Relaxed structures: Sc3GaO6

One point defect at a time was put into Sc3GaO6: O vacancy (site 1 of 4); O vacancy (site 3 of 4); Ga vacancy. The perfect cell has 40 atoms. Its lattice was held, and the atoms relaxed.

Sc3GaO6 (Cmc21), relaxed in HSE06:
{"group": "Cmc2_1", "cell": {"a": 8.278, "b": 10.43, "c": 5.11}, "sites": [["Ga", "4a", 0, 0.304, 0.5803], ["O", "4a", 0, 0.2856, 0.2269], ["O", "4a", 0, 0.4616, 0.7481], ["O", "8b", 0.1617, 0.0233, 0.2773], ["O", "8b", 0.1636, 0.2283, 0.7735], ["Sc", "4a", 0, 0.0995, 0.0002], ["Sc", "8b", 0.1933, 0.3964, 0.056]]}

Sc3GaO6 (Cmc21), relaxed in PBEsol:
{"group": "Cmc2_1", "cell": {"a": 8.244, "b": 10.365, "c": 5.102}, "sites": [["Ga", "4a", 0, 0.3041, 0.9212], ["O", "4a", 0, 0.2837, 0.2756], ["O", "4a", 0, 0.4641, 0.7535], ["O", "8b", 0.1616, 0.0235, 0.2227], ["O", "8b", 0.1649, 0.229, 0.7247], ["Sc", "4a", 0, 0.0991, 0.5018], ["Sc", "8b", 0.1927, 0.397, 0.4421]]}

Sc3GaO6 (Cmc21), relaxed in r2SCAN+D3(BJ):
{"group": "Cmc2_1", "cell": {"a": 8.258, "b": 10.377, "c": 5.103}, "sites": [["Ga", "4a", 0, 0.3039, 0.5794], ["O", "4a", 0, 0.2839, 0.2267], ["O", "4a", 0, 0.4631, 0.7452], ["O", "8b", 0.1617, 0.0237, 0.2776], ["O", "8b", 0.1642, 0.2291, 0.7742], ["Sc", "4a", 0, 0.0995, 0.9996], ["Sc", "8b", 0.1927, 0.3967, 0.0573]]}

A neutral O vacancy (site 1 of 4) in Sc3GaO6 (Cmc21), 40-atom cell, relaxed in HSE06:
39
Lattice="-8.2777 0 0 4.1388 -5.2149 5.1095 -4.1388 5.2149 5.1095" pbc="T T T"
O -4.139 -0.453 1.372
O -6.939 -0.228 1.407
O -1.338 -0.228 1.407
Sc -8.278 1.097 2.531
Sc -5.77 -1.023 2.831
Sc -2.508 -1.023 2.831
Ga -4.139 2.046 2.966
O -4.139 0.4 3.833
O -8.278 2.98 3.765
O -1.36 -2.366 3.932
O 1.36 -2.366 3.932
O -6.939 0.268 3.969
O -1.338 0.268 3.969
O -5.493 2.826 3.966
O -2.785 2.826 3.966
Sc 0 -1.037 5.076
Sc -4.139 4.175 5.095
Ga -4.139 -2.036 5.312
Sc -1.636 -4.085 5.376
Sc 1.636 -4.085 5.376
Sc -5.728 1.068 5.416
Sc -2.55 1.068 5.416
Ga -8.278 3.155 5.57
O 0 -2.992 6.264
O -4.139 2.247 6.273
O -4.139 -0.392 6.429
O -5.477 -2.813 6.528
O -2.801 -2.813 6.528
O -6.946 -0.273 6.503
O -1.332 -0.273 6.503
O -9.616 2.358 6.595
O -6.94 2.358 6.595
Sc -8.278 0.928 7.62
Sc -5.712 -1.118 7.917
Sc -2.566 -1.118 7.917
Ga -4.139 2.023 8.075
O -4.139 0.421 9
O -6.941 0.233 9.058
O -1.337 0.233 9.058

A neutral O vacancy (site 1 of 4) in Sc3GaO6 (Cmc21), 40-atom cell, relaxed in PBEsol:
39
Lattice="-8.2435 0 0 4.1218 -5.1826 5.102 -4.1218 5.1826 5.102" pbc="T T T"
O -4.122 -0.406 1.333
O -6.913 -0.231 1.41
O -1.331 -0.231 1.41
Sc -8.244 1.086 2.518
Sc -5.74 -1.012 2.837
Sc -2.503 -1.012 2.837
Ga -4.122 2.033 2.953
O -8.244 2.939 3.745
O -4.122 0.364 3.806
O -1.366 -2.36 3.935
O 1.366 -2.36 3.935
O -6.911 0.266 3.967
O -1.332 0.266 3.967
O -5.481 2.801 3.97
O -2.762 2.801 3.97
Sc 0 -1.028 5.062
Sc -4.122 4.15 5.08
Ga -4.122 -2.036 5.28
Sc -1.62 -4.073 5.385
Sc 1.62 -4.073 5.385
Sc -5.7 1.054 5.421
Sc -2.544 1.054 5.421
Ga -8.244 3.139 5.553
O 0 -2.949 6.24
O -4.122 2.253 6.248
O -4.122 -0.365 6.397
O -5.465 -2.792 6.525
O -2.779 -2.792 6.525
O -6.918 -0.269 6.498
O -1.325 -0.269 6.498
O -9.585 2.356 6.602
O -6.902 2.356 6.602
Sc -8.244 0.928 7.61
Sc -5.682 -1.101 7.916
Sc -2.561 -1.101 7.916
Ga -4.122 2.008 8.054
O -6.912 0.232 9.05
O -1.331 0.232 9.05
O -4.122 0.383 8.961

A neutral O vacancy (site 1 of 4) in Sc3GaO6 (Cmc21), 40-atom cell, relaxed in r2SCAN:
39
Lattice="-8.2856 0 0 4.1428 -5.2101 5.117 -4.1428 5.2101 5.117" pbc="T T T"
O -4.143 -0.429 1.338
O -6.947 -0.234 1.416
O -1.339 -0.234 1.416
Sc -8.286 1.095 2.533
Sc -5.77 -1.02 2.844
Sc -2.515 -1.02 2.844
Ga -4.143 2.048 2.966
O -4.143 0.387 3.816
O -8.286 2.963 3.77
O -1.362 -2.37 3.939
O 1.362 -2.37 3.939
O -6.946 0.27 3.98
O -1.34 0.27 3.98
O -5.501 2.818 3.973
O -2.785 2.818 3.973
Sc 0 -1.037 5.084
Sc -4.143 4.17 5.103
Ga -4.143 -2.044 5.309
Sc -1.63 -4.09 5.396
Sc 1.63 -4.09 5.396
Sc -5.73 1.064 5.432
Sc -2.555 1.064 5.432
Ga -8.286 3.152 5.575
O 0 -2.974 6.272
O -4.143 2.256 6.28
O -4.143 -0.384 6.414
O -5.484 -2.808 6.537
O -2.802 -2.808 6.537
O -6.952 -0.274 6.518
O -1.333 -0.274 6.518
O -9.626 2.365 6.609
O -6.945 2.365 6.609
Sc -8.286 0.931 7.635
Sc -5.712 -1.11 7.937
Sc -2.573 -1.11 7.937
Ga -4.143 2.024 8.083
O -4.143 0.404 8.984
O -6.947 0.235 9.077
O -1.339 0.235 9.077

A neutral O vacancy (site 1 of 4) in Sc3GaO6 (Cmc21), 40-atom cell, relaxed in r2SCAN+D3(BJ):
39
Lattice="-8.2578 0 0 4.1289 -5.1883 5.1035 -4.1289 5.1883 5.1035" pbc="T T T"
O -4.129 -0.415 1.324
O -6.923 -0.236 1.413
O -1.335 -0.236 1.413
Sc -8.258 1.088 2.526
Sc -5.747 -1.018 2.84
Sc -2.511 -1.018 2.84
Ga -4.129 2.039 2.957
O -4.129 0.379 3.801
O -8.258 2.943 3.757
O -1.361 -2.364 3.932
O 1.361 -2.364 3.932
O -6.922 0.269 3.97
O -1.336 0.269 3.97
O -5.486 2.804 3.965
O -2.772 2.804 3.965
Sc 0 -1.033 5.072
Sc -4.129 4.152 5.09
Ga -4.129 -2.041 5.289
Sc -1.621 -4.077 5.385
Sc 1.621 -4.077 5.385
Sc -5.71 1.059 5.419
Sc -2.548 1.059 5.419
Ga -8.258 3.142 5.557
O 0 -2.953 6.255
O -4.129 2.252 6.262
O -4.129 -0.38 6.388
O -5.467 -2.795 6.518
O -2.791 -2.795 6.518
O -6.929 -0.271 6.503
O -1.329 -0.271 6.503
O -9.596 2.361 6.596
O -6.92 2.361 6.596
Sc -8.258 0.934 7.619
Sc -5.691 -1.104 7.916
Sc -2.567 -1.104 7.916
Ga -4.129 2.015 8.06
O -4.129 0.393 8.952
O -6.923 0.235 9.055
O -1.335 0.235 9.055

A neutral O vacancy (site 3 of 4) in Sc3GaO6 (Cmc21), 40-atom cell, relaxed in HSE06:
39
Lattice="-8.2777 0 0 4.1388 -5.2149 5.1095 -4.1388 5.2149 5.1095" pbc="T T T"
O -4.127 -0.413 1.253
O -1.338 -0.239 1.414
O -6.943 -0.212 1.483
Sc -8.285 1.053 2.551
Sc -5.693 -1.075 2.846
Sc -2.522 -1.103 2.829
Ga -4.184 2.029 2.974
O -4.122 -2.254 3.712
O -8.294 2.993 3.702
O -4.176 0.377 3.82
O -1.356 -2.406 3.943
O -2.802 2.808 3.935
O 1.353 -2.315 3.957
O -1.305 0.23 3.974
O -5.513 2.843 3.97
Sc -0.04 -1.066 5.125
Sc -4.135 4.175 5.123
Sc -1.604 -4.13 5.397
Sc 1.596 -4.139 5.398
Sc -5.735 1.072 5.413
Sc -2.534 1.082 5.39
Ga -4.15 -2.031 5.515
Ga -8.261 3.151 5.511
O -0.012 -2.994 6.278
O -4.113 2.25 6.264
O -4.155 -0.391 6.385
O -5.508 -2.822 6.502
O -2.792 -2.819 6.494
O -6.945 -0.229 6.471
O -1.356 -0.24 6.541
O -9.62 2.367 6.491
O -6.908 2.384 6.521
Sc -8.28 1.037 7.661
Sc -5.759 -1.107 7.926
Sc -2.553 -1.059 7.962
Ga -4.109 2.063 8.071
O -4.09 0.423 8.934
O -6.924 0.209 9.081
O -1.32 0.255 9.089

A neutral O vacancy (site 3 of 4) in Sc3GaO6 (Cmc21), 40-atom cell, relaxed in PBEsol:
39
Lattice="-8.2435 0 0 4.1218 -5.1826 5.102 -4.1218 5.1826 5.102" pbc="T T T"
O -4.109 -0.39 1.244
O -1.332 -0.234 1.412
O -6.915 -0.211 1.487
Sc -8.258 1.05 2.527
Sc -5.656 -1.076 2.84
Sc -2.515 -1.082 2.839
Ga -4.169 2.009 2.965
O -4.104 -2.263 3.69
O -8.258 2.956 3.68
O -4.152 0.342 3.811
O -1.364 -2.396 3.948
O -2.782 2.784 3.936
O 1.357 -2.303 3.959
O -1.281 0.233 3.97
O -5.506 2.812 3.977
Sc -0.047 -1.065 5.114
Sc -4.118 4.153 5.105
Sc -1.596 -4.114 5.399
Sc 1.581 -4.115 5.397
Sc -5.695 1.063 5.427
Sc -2.53 1.065 5.39
Ga -4.136 -2.008 5.495
Ga -8.219 3.127 5.493
O -4.09 2.258 6.242
O -0.015 -2.96 6.259
O -4.134 -0.356 6.375
O -5.498 -2.793 6.498
O -2.774 -2.792 6.491
O -6.915 -0.225 6.454
O -1.348 -0.244 6.531
O -9.588 2.355 6.487
O -6.863 2.377 6.525
Sc -8.246 1.025 7.639
Sc -5.729 -1.089 7.926
Sc -2.546 -1.049 7.958
Ga -4.096 2.05 8.052
O -4.09 0.397 8.919
O -6.904 0.209 9.069
O -1.319 0.252 9.074

A neutral O vacancy (site 3 of 4) in Sc3GaO6 (Cmc21), 40-atom cell, relaxed in r2SCAN:
39
Lattice="-8.2856 0 0 4.1428 -5.2101 5.117 -4.1428 5.2101 5.117" pbc="T T T"
O -4.133 -0.403 1.241
O -1.341 -0.24 1.419
O -6.951 -0.214 1.492
Sc -8.297 1.053 2.55
Sc -2.529 -1.096 2.842
Sc -5.693 -1.077 2.853
Ga -4.183 2.028 2.976
O -4.126 -2.264 3.718
O -8.299 2.978 3.707
O -4.176 0.368 3.814
O -1.362 -2.408 3.949
O -2.8 2.803 3.941
O 1.355 -2.32 3.964
O -1.299 0.234 3.984
O -5.521 2.832 3.975
Sc -0.042 -1.07 5.133
Sc -4.139 4.172 5.129
Sc -1.603 -4.131 5.411
Sc 1.592 -4.135 5.41
Sc -5.732 1.069 5.43
Sc -2.54 1.076 5.404
Ga -4.153 -2.029 5.52
Ga -8.268 3.148 5.516
O -0.012 -2.982 6.289
O -4.115 2.261 6.273
O -4.155 -0.38 6.382
O -5.516 -2.812 6.51
O -2.792 -2.811 6.504
O -6.95 -0.23 6.479
O -9.631 2.368 6.5
O -6.912 2.388 6.53
O -1.356 -0.244 6.554
Sc -8.288 1.035 7.67
Sc -5.757 -1.098 7.946
Sc -2.557 -1.057 7.978
Ga -4.116 2.062 8.08
O -4.106 0.412 8.934
O -6.936 0.213 9.098
O -1.325 0.256 9.104

A neutral O vacancy (site 3 of 4) in Sc3GaO6 (Cmc21), 40-atom cell, relaxed in r2SCAN+D3(BJ):
39
Lattice="-8.2578 0 0 4.1289 -5.1883 5.1035 -4.1289 5.1883 5.1035" pbc="T T T"
O -4.119 -0.394 1.238
O -1.336 -0.24 1.415
O -6.927 -0.215 1.486
Sc -8.265 1.049 2.545
Sc -5.675 -1.073 2.848
Sc -2.523 -1.089 2.835
Ga -4.167 2.021 2.967
O -4.112 -2.26 3.707
O -8.27 2.958 3.697
O -4.161 0.361 3.804
O -1.361 -2.4 3.942
O -2.787 2.79 3.934
O 1.352 -2.316 3.956
O -1.294 0.235 3.973
O -5.506 2.815 3.966
Sc -0.04 -1.064 5.117
Sc -4.126 4.154 5.114
Sc -1.595 -4.116 5.398
Sc 1.586 -4.116 5.396
Sc -5.714 1.064 5.41
Sc -2.535 1.071 5.391
Ga -4.137 -2.022 5.504
Ga -8.242 3.136 5.501
O -0.011 -2.963 6.271
O -4.104 2.256 6.255
O -4.139 -0.373 6.364
O -5.499 -2.797 6.496
O -2.777 -2.797 6.491
O -6.925 -0.23 6.461
O -1.35 -0.243 6.535
O -9.604 2.362 6.486
O -6.887 2.381 6.514
Sc -8.259 1.031 7.648
Sc -5.735 -1.09 7.925
Sc -2.55 -1.053 7.957
Ga -4.105 2.052 8.056
O -4.097 0.403 8.909
O -6.913 0.215 9.073
O -1.322 0.255 9.079

A neutral Ga vacancy in Sc3GaO6 (Cmc21), 40-atom cell, spin-polarized, relaxed in HSE06:
39
Lattice="-8.2777 0 0 4.1388 -5.2149 5.1095 -4.1388 5.2149 5.1095" pbc="T T T"
O -6.935 -0.268 1.396
O -1.342 -0.268 1.396
O -4.139 -0.315 1.462
Sc -8.278 0.942 2.523
Sc -5.713 -1.13 2.821
Sc -2.565 -1.13 2.821
Ga -4.139 2.063 2.964
O -8.278 2.898 3.465
O -4.139 -2.224 3.773
O -4.139 0.407 3.788
O -1.351 -2.422 3.943
O 1.351 -2.422 3.943
O -6.941 0.208 3.957
O -1.336 0.208 3.957
O -5.497 2.842 3.953
O -2.781 2.842 3.953
Sc 0 -1.045 5.106
Sc -4.139 4.183 5.096
Sc -1.624 -4.13 5.39
Sc 1.624 -4.13 5.39
Sc -5.825 1.154 5.359
Sc -2.452 1.154 5.359
Ga -4.139 -2.013 5.564
O 0 -2.987 6.266
O -4.139 2.227 6.274
O -4.139 -0.385 6.429
O -5.495 -2.84 6.516
O -2.783 -2.84 6.516
O -6.938 -0.222 6.513
O -1.339 -0.222 6.513
O -9.547 2.417 6.578
O -7.009 2.417 6.578
Sc -8.278 1.083 7.642
Sc -5.751 -1.037 7.964
Sc -2.527 -1.037 7.964
Ga -4.139 1.987 8.081
O -4.139 0.351 8.999
O -6.944 0.256 9.076
O -1.333 0.256 9.076

A neutral Ga vacancy in Sc3GaO6 (Cmc21), 40-atom cell, spin-polarized, relaxed in PBEsol:
39
Lattice="-8.2435 0 0 4.1218 -5.1826 5.102 -4.1218 5.1826 5.102" pbc="T T T"
O -6.913 -0.249 1.401
O -1.33 -0.249 1.401
O -4.122 -0.289 1.475
Sc -8.244 0.965 2.541
Sc -5.679 -1.115 2.802
Sc -2.565 -1.115 2.802
Ga -4.122 2.048 2.94
O -8.244 2.892 3.389
O -4.122 -2.237 3.746
O -4.122 0.361 3.74
O -1.359 -2.417 3.949
O 1.359 -2.417 3.949
O -6.912 0.211 3.959
O -1.332 0.211 3.959
O -5.481 2.805 3.957
O -2.763 2.805 3.957
Sc 0 -1.035 5.095
Sc -4.122 4.168 5.085
Sc -1.593 -4.138 5.402
Sc 1.593 -4.138 5.402
Sc -5.797 1.135 5.386
Sc -2.447 1.135 5.386
Ga -4.122 -1.988 5.534
O 0 -2.932 6.235
O -4.122 -0.31 6.336
O -4.122 2.254 6.256
O -5.498 -2.793 6.491
O -2.745 -2.793 6.491
O -6.915 -0.231 6.515
O -1.329 -0.231 6.515
O -9.577 2.387 6.606
O -6.91 2.387 6.606
Sc -8.244 1.071 7.63
Sc -5.713 -1.054 7.971
Sc -2.53 -1.054 7.971
Ga -4.122 1.98 8.063
O -4.122 0.322 8.978
O -6.914 0.248 9.074
O -1.329 0.248 9.074

A neutral Ga vacancy in Sc3GaO6 (Cmc21), 40-atom cell, spin-polarized, relaxed in r2SCAN:
39
Lattice="-8.2856 0 0 4.1428 -5.2101 5.117 -4.1428 5.2101 5.117" pbc="T T T"
O -6.944 -0.263 1.403
O -1.341 -0.263 1.403
O -4.143 -0.311 1.456
Sc -8.286 0.951 2.535
Sc -5.713 -1.124 2.822
Sc -2.573 -1.124 2.822
Ga -4.143 2.066 2.961
O -8.286 2.897 3.452
O -4.143 -2.236 3.772
O -4.143 0.393 3.765
O -1.357 -2.424 3.951
O 1.357 -2.424 3.951
O -6.946 0.213 3.968
O -1.339 0.213 3.968
O -5.502 2.831 3.961
O -2.783 2.831 3.961
Sc 0 -1.044 5.112
Sc -4.143 4.182 5.104
Sc -1.616 -4.139 5.409
Sc 1.616 -4.139 5.409
Sc -5.82 1.14 5.382
Sc -2.465 1.14 5.382
Ga -4.143 -2.009 5.561
O 0 -2.969 6.272
O -4.143 2.245 6.286
O -4.143 -0.355 6.391
O -5.505 -2.824 6.521
O -2.78 -2.824 6.521
O -6.946 -0.229 6.53
O -1.339 -0.229 6.53
O -9.588 2.411 6.596
O -6.983 2.411 6.596
Sc -8.286 1.08 7.652
Sc -5.751 -1.044 7.988
Sc -2.535 -1.044 7.988
Ga -4.143 1.991 8.093
O -4.143 0.341 9.001
O -6.951 0.258 9.095
O -1.334 0.258 9.095

A neutral Ga vacancy in Sc3GaO6 (Cmc21), 40-atom cell, spin-polarized, relaxed in r2SCAN+D3(BJ):
39
Lattice="-8.2578 0 0 4.1289 -5.1883 5.1035 -4.1289 5.1883 5.1035" pbc="T T T"
O -6.92 -0.264 1.399
O -4.129 -0.307 1.444
O -1.337 -0.264 1.399
Sc -8.258 0.949 2.528
Sc -5.691 -1.117 2.815
Sc -2.567 -1.117 2.815
Ga -4.129 2.054 2.953
O -8.258 2.88 3.459
O -4.129 -2.233 3.762
O -4.129 0.387 3.764
O -1.356 -2.417 3.942
O 1.356 -2.417 3.942
O -6.922 0.212 3.956
O -1.335 0.212 3.956
O -5.486 2.817 3.952
O -2.772 2.817 3.952
Sc 0 -1.04 5.097
Sc -4.129 4.164 5.088
Sc -1.608 -4.125 5.395
Sc 1.608 -4.125 5.395
Sc -5.798 1.135 5.366
Sc -2.46 1.135 5.366
Ga -4.129 -2 5.547
O 0 -2.955 6.255
O -4.129 2.242 6.269
O -4.129 -0.349 6.378
O -5.489 -2.81 6.51
O -2.768 -2.81 6.51
O -6.923 -0.229 6.512
O -1.335 -0.229 6.512
O -9.55 2.409 6.569
O -6.966 2.409 6.569
Sc -8.258 1.075 7.629
Sc -5.728 -1.04 7.968
Sc -2.53 -1.04 7.968
Ga -4.129 1.981 8.07
O -4.129 0.335 8.977
O -6.928 0.259 9.069
O -1.329 0.259 9.069
